Relaxed structures: MgZnSe2

In MgZnSe2, one Zn atom in 7 was replaced by Al, Cu or In. All runs used one cell of 28 atoms, in which the atoms and the lattice relaxed.

Al substituting for Zn in MgZnSe2 (R-3m), 1 in 7, relaxed in PBE (VASP):
{"group": "R-3", "cell": {"a": 10.19, "c": 18.886}, "sites": [["Al", "3a", 0, 0, 0], ["Mg", "3b", 0, 0, 0.5], ["Mg", "18f", 0.0497, 0.8108, 0.1667], ["Se", "6c", 0, 0, 0.2524], ["Se", "18f", 0.048, 0.8162, 0.9209], ["Se", "18f", 0.0491, 0.8093, 0.4149], ["Zn", "18f", 0.0443, 0.8097, 0.6665]]}

Cu substituting for Zn in MgZnSe2 (R-3m), 1 in 7, spin-polarized, relaxed in PBE (VASP):
{"group": "R-3", "cell": {"a": 10.17, "c": 18.79}, "sites": [["Cu", "3a", 0, 0, 0], ["Mg", "3b", 0, 0, 0.5], ["Mg", "18f", 0.0467, 0.8094, 0.1663], ["Se", "6c", 0, 0, 0.2532], ["Se", "18f", 0.0482, 0.8115, 0.9201], ["Se", "18f", 0.0489, 0.8104, 0.4143], ["Zn", "18f", 0.0482, 0.8087, 0.6666]]}

In substituting for Zn in MgZnSe2 (R-3m), 1 in 7, relaxed in PBE (VASP):
{"group": "R-3", "cell": {"a": 10.26, "c": 19.008}, "sites": [["In", "3a", 0, 0, 0], ["Mg", "3b", 0, 0, 0.5], ["Mg", "18f", 0.0537, 0.8148, 0.1659], ["Se", "6c", 0, 0, 0.2523], ["Se", "18f", 0.0459, 0.8087, 0.4139], ["Se", "18f", 0.0501, 0.8044, 0.9168], ["Zn", "18f", 0.0414, 0.8098, 0.6663]]}
